Relaxed structures: Cs2Hg3Sn2S8

In Cs2Hg3Sn2S8, one Hg atom in 6 (3-fold site) was replaced by Al, Ga or Bi. All runs used one cell of 30 atoms, in which the atoms and the lattice relaxed.

Cs2Hg3Sn2S8 (P-1), relaxed in PBEsol:
{"group": "P-1", "cell": {"a": 6.81, "b": 7.883, "c": 9.102, "alpha": 107.96, "beta": 92.32, "gamma": 108.89}, "sites": [["Cs", "2i", 0.384, 0.5446, 0.7486], ["Hg", "1a", 0, 0, 0], ["Hg", "2i", 0.1691, 0.9242, 0.6188], ["S", "2i", 0.0012, 0.6988, 0.9927], ["S", "2i", 0.1627, 0.6385, 0.4002], ["S", "2i", 0.2239, 0.1333, 0.3817], ["S", "2i", 0.4184, 0.1497, 0.8493], ["Sn", "2i", 0.2465, 0.83, 0.2357]]}

Al substituting for Hg (3-fold site) in Cs2Hg3Sn2S8 (P-1), 1 in 6, relaxed in PBEsol:
30
Lattice="4.182 7.3925 -0.0772 3.0169 -4.2319 -8.5234 -6.3548 3.2561 -8.6104" pbc="T T T"
Cs -0.589 1.605 -15.206
Hg -0.447 5.773 -13.96
S 2.032 6.057 -13.874
S -1.435 7.166 -12.12
S -0.6 3.34 -11.983
S 1.328 -0.014 -11.92
Hg 2.008 3.608 -11.887
Sn -1.662 5.158 -10.834
Cs -2.451 0.541 -10.712
Sn 1.075 -1.914 -10.286
S -3.998 4.759 -10.269
S 2.971 4.547 -9.877
Hg 0.442 3.167 -8.808
S -1.391 8.391 -8.811
S -0.555 5.325 -8.676
S 1.205 0.913 -8.632
Hg -6.231 3.263 -8.594
S 2.41 -2.021 -8.157
S 4.667 1.641 -7.261
S -2.037 1.558 -7.233
Sn -0.168 8.459 -6.71
Sn 2.429 1.162 -6.535
Cs 3.318 5.626 -6.402
Hg -1.523 2.813 -5.289
S -0.374 6.492 -5.342
S 1.37 2.842 -5.103
S 2.156 -0.577 -4.875
Al 1.274 1.084 -3.601
S -0.838 0.479 -3.092
Cs 1.498 5.058 -2.122

Al substituting for Hg (3-fold site) in Cs2Hg3Sn2S8 (P-1), 1 in 6, relaxed in r2SCAN:
30
Lattice="4.208 7.4339 -0.1193 3.0497 -4.2176 -8.7634 -6.4831 3.3702 -8.9359" pbc="T T T"
Cs -0.646 1.789 -15.858
Hg -0.541 5.982 -14.456
S 1.944 6.305 -14.401
S -0.706 3.432 -12.562
S -1.525 7.27 -12.51
Hg 1.888 3.476 -12.275
S 1.312 0.03 -12.125
Sn -1.714 5.208 -11.317
Cs -2.495 0.595 -11.028
S -4.043 4.769 -10.759
Sn 1.11 -2.003 -10.649
S 3.039 4.486 -10.356
S -0.6 5.389 -9.161
Hg 0.402 3.242 -9.078
S -1.439 8.555 -9.041
Hg -6.321 3.385 -8.87
S 1.175 1.014 -8.767
S 2.448 -1.992 -8.515
S -2.167 1.808 -7.367
S 4.616 1.83 -7.442
Sn -0.258 8.669 -6.916
Sn 2.411 1.281 -6.691
Cs 3.301 5.737 -6.674
S -0.387 6.635 -5.673
Hg -1.668 3.021 -5.384
S 1.364 2.887 -5.193
S 2.192 -0.522 -5.106
Al 1.307 1.076 -3.755
S -0.796 0.453 -3.244
Cs 1.546 5.068 -2.132

Ga substituting for Hg (3-fold site) in Cs2Hg3Sn2S8 (P-1), 1 in 6, relaxed in PBEsol:
30
Lattice="4.1759 7.3451 -0.0989 3.0209 -4.1866 -8.548 -6.3832 3.28 -8.6704" pbc="T T T"
Cs -0.605 1.671 -15.315
Hg -0.472 5.784 -14.038
S 2.002 6.098 -13.965
S -1.475 7.184 -12.199
S -0.624 3.374 -12.114
Hg 1.978 3.571 -11.957
S 1.322 0.025 -11.937
Sn -1.673 5.171 -10.921
Cs -2.471 0.584 -10.761
Sn 1.067 -1.891 -10.331
S -3.995 4.736 -10.32
S 2.954 4.522 -9.958
S -1.425 8.375 -8.861
Hg 0.435 3.189 -8.848
S -0.566 5.344 -8.763
S 1.183 0.934 -8.66
Hg -6.259 3.294 -8.632
S 2.431 -1.954 -8.219
S -2.061 1.606 -7.263
S 4.646 1.696 -7.299
Sn -0.194 8.452 -6.763
Sn 2.417 1.184 -6.569
Cs 3.309 5.613 -6.461
S -0.384 6.468 -5.42
Hg -1.533 2.84 -5.308
S 1.347 2.844 -5.123
S 2.161 -0.583 -4.935
Ga 1.271 1.058 -3.597
S -0.865 0.455 -3.111
Cs 1.495 4.991 -2.119

Ga substituting for Hg (3-fold site) in Cs2Hg3Sn2S8 (P-1), 1 in 6, relaxed in r2SCAN:
30
Lattice="4.2099 7.4362 -0.1266 3.054 -4.2141 -8.7672 -6.4779 3.3741 -8.9371" pbc="T T T"
Cs -0.637 1.796 -15.847
Hg -0.534 5.988 -14.469
S 1.951 6.312 -14.411
S -0.684 3.436 -12.556
S -1.52 7.271 -12.521
Hg 1.919 3.493 -12.294
S 1.322 0.037 -12.147
Sn -1.694 5.214 -11.318
Cs -2.491 0.612 -11.032
S -4.015 4.767 -10.731
Sn 1.106 -1.985 -10.65
S 3.037 4.493 -10.359
S -0.588 5.401 -9.158
Hg 0.411 3.253 -9.081
S -1.441 8.562 -9.05
Hg -6.322 3.391 -8.868
S 1.181 1.022 -8.787
S 2.459 -1.982 -8.517
S 4.62 1.831 -7.454
S -2.165 1.806 -7.379
Sn -0.254 8.677 -6.929
Sn 2.412 1.286 -6.706
Cs 3.301 5.748 -6.689
S -0.38 6.643 -5.683
Hg -1.654 3.015 -5.395
S 1.361 2.896 -5.216
S 2.196 -0.526 -5.13
Ga 1.302 1.07 -3.733
S -0.826 0.45 -3.242
Cs 1.55 5.042 -2.133

Bi substituting for Hg (3-fold site) in Cs2Hg3Sn2S8 (P-1), 1 in 6, relaxed in PBEsol:
30
Lattice="4.1898 7.1561 -0.0957 3.1395 -4.1366 -8.6778 -6.5273 3.2694 -8.7771" pbc="T T T"
Cs -0.503 1.8 -15.525
S -2.245 -0.956 -14.347
Hg -0.558 5.817 -14.114
S -0.622 3.742 -12.309
S -1.322 7.456 -12.303
S 1.294 -0.184 -12.119
Hg 1.932 3.72 -12.135
Cs -2.235 0.819 -10.954
Sn -1.656 5.433 -10.811
Sn 1.007 -2.148 -10.741
S -3.832 4.37 -10.163
S 2.902 4.727 -10.152
S -1.579 8.183 -8.899
Hg -6.449 3.3 -8.752
S 2.308 -1.926 -8.704
S 1.185 0.96 -8.703
Hg 0.429 3.185 -8.696
S -0.299 5.401 -8.71
S -2.161 1.542 -7.397
S 4.628 2.01 -7.367
Sn -0.289 8.374 -6.832
Sn 2.52 1.102 -6.655
Cs 3.301 5.4 -6.658
S 2.585 -1.029 -5.532
Hg -1.397 2.541 -5.364
S -0.517 6.481 -5.377
S 1.328 2.465 -5.023
S 2.73 7.281 -3.514
Bi 1.308 0.07 -3.435
Cs 1.31 4.523 -1.971
